Computed properties of Ga5AsSb4 (I-4m2)

The starting structure is that of GaSb (F-43m), with 1/5 of the Sb replaced by As in one ordered arrangement.

How was it computed?
The geometry is from PBE (VASP, 450 eV cutoff) under symmetry constraints. Values from the machine-learned potential PET-MAD-S 1.6 follow a separate relaxation.

Computing times, on virtual CPUs of a shared server
Method | k-points | One run
PBE (VASP) | 6×6×6 | 5.4 min on 1 CPU
PET-MAD-S 1.6 | n/a | under 1 s on 1 CPU
One run is the wall time to compute the 10-atom cell from scratch, at fixed geometry with those k-points, plus any analysis of its bands, orbitals and charges, which differs between methods.

Where are the atoms?
The crystal is tetragonal (I-4m2). Its primitive cell in extended XYZ format, in Å:
10
Lattice="0 -4.3398 0 -4.3398 0 0 2.1699 -2.1699 -15.2482" pbc="T T T"
Ga 0 0 0
Ga 0 -4.34 -12.115
Ga -2.17 -2.17 -8.988
Ga 0 -4.34 -6.26
Ga -2.17 -2.17 -3.133
As 0 -2.17 -7.624
Sb 0 -2.17 -13.682
Sb -2.17 -4.34 -10.553
Sb -2.17 -4.34 -4.695
Sb 0 -2.17 -1.566

What does the calculation predict?
Formation energy (eV/atom): PBE gives −0.180, PET-MAD-S 1.6 gives −0.263
Volume per atom (Å³): PBE gives 28.72, PET-MAD-S 1.6 gives 27.63
Bulk modulus (GPa): PBE gives 48, PET-MAD-S 1.6 gives 52
Highest TO phonon at Γ (cm⁻¹): PBE gives 231, PET-MAD-S 1.6 gives 247

It has no band gap in PBE.

What is known of its stability?
At 0 K, PBE finds no imaginary vibration at the zone centre.